Trigonal BaLaNi2Bi2 from first principles

BaLaNi2Bi2 was modelled from BaLaNi2As2 (P-3m1) by replacing As by Bi.

Method
Structure relaxed by r2SCAN in our DFT code. Relaxed separately: the hybrid HSE06 (our DFT code), PBEsol (our DFT code) and the machine-learned potential SevenNet-l3i5.

Computing times, on virtual CPUs of a shared AMD EPYC server
Method | k-points | One run
r2SCAN (our DFT code) | 10×10×4 | 73 s on 1 CPU
r2SCAN (GPAW) | 10×10×4 | not given
PBEsol (our DFT code) | 10×10×4 | 35 s on 1 CPU
TPSS (VASP) | 10×10×4 | not given
HISS (our DFT code) | 8×8×3 | 62 s on 4 CPUs
HSE06 (our DFT code) | 8×8×3 | 50 s on 4 CPUs
SevenNet-l3i5 | n/a | under 1 s on 1 CPU
PBEsol+DMFT (w2dynamics) | 10×10×4 | not given
One run is the wall time to compute the 6-atom cell from scratch, at fixed geometry with those k-points, plus any analysis of its bands, orbitals and charges, which differs between methods. DMFT's k-points and times are for primitive cells, which can have fewer atoms, and one run covers its bands and all the iterations of its loop.

The properties listed below are for a state with no moment on Ni. HSE06 tends to make a metal's bands too wide and its moments too large, so a GGA is often nearer to measurement. The density of states is a broadened average over interpolated bands, and can be 20% or more from the value at the Fermi level itself.

Structure
Trigonal, P-3m1 (No. 164), with a = 4.510 Å, c = 9.335 Å
Ni 2d (1/3, 2/3, 0.289)
Bi 2d (2/3, 1/3, 0.264)
Ba 1a (0, 0, 0)
La 1b (0, 0, 1/2)

Properties
Property | Method and value
Formation energy (eV/atom) | r2SCAN gives −0.623, HSE06 gives −0.684, PBEsol gives −0.550, SevenNet-l3i5 gives −0.564
Volume per atom (Å³) | r2SCAN gives 27.40, HSE06 gives 27.18, PBEsol gives 26.37, SevenNet-l3i5 gives 27.05
Bulk modulus (GPa) | HSE06 gives 61, PBEsol gives 63, SevenNet-l3i5 gives 54
Density of states at E_F (states/eV per atom) | r2SCAN gives 0.71, HSE06 gives 0.30, PBEsol gives 0.85
Shear modulus (GPa) | PBEsol gives 21, SevenNet-l3i5 gives 16
Debye temperature from elasticity (K) | PBEsol gives 177, SevenNet-l3i5 gives 157
Highest phonon at Γ (cm⁻¹) | r2SCAN gives 184, HSE06 gives 173, PBEsol gives 189, SevenNet-l3i5 gives 148

It has no band gap in r2SCAN. It has none in HISS or HSE06 either. Dynamical mean-field theory (PBEsol+DMFT in w2dynamics; U = 8.5 eV and J = 0.93 eV on Ni d; no 4f states) describes the paramagnet at 600 K. Such results depend on U and J. The paramagnet is a Fermi liquid. It has a mass enhancement of 1.4 and no large unscreened d moment.

Stability
At 0 K, r2SCAN finds no imaginary vibration at the zone centre, though SevenNet-l3i5 finds a vibration that is very soft or unstable.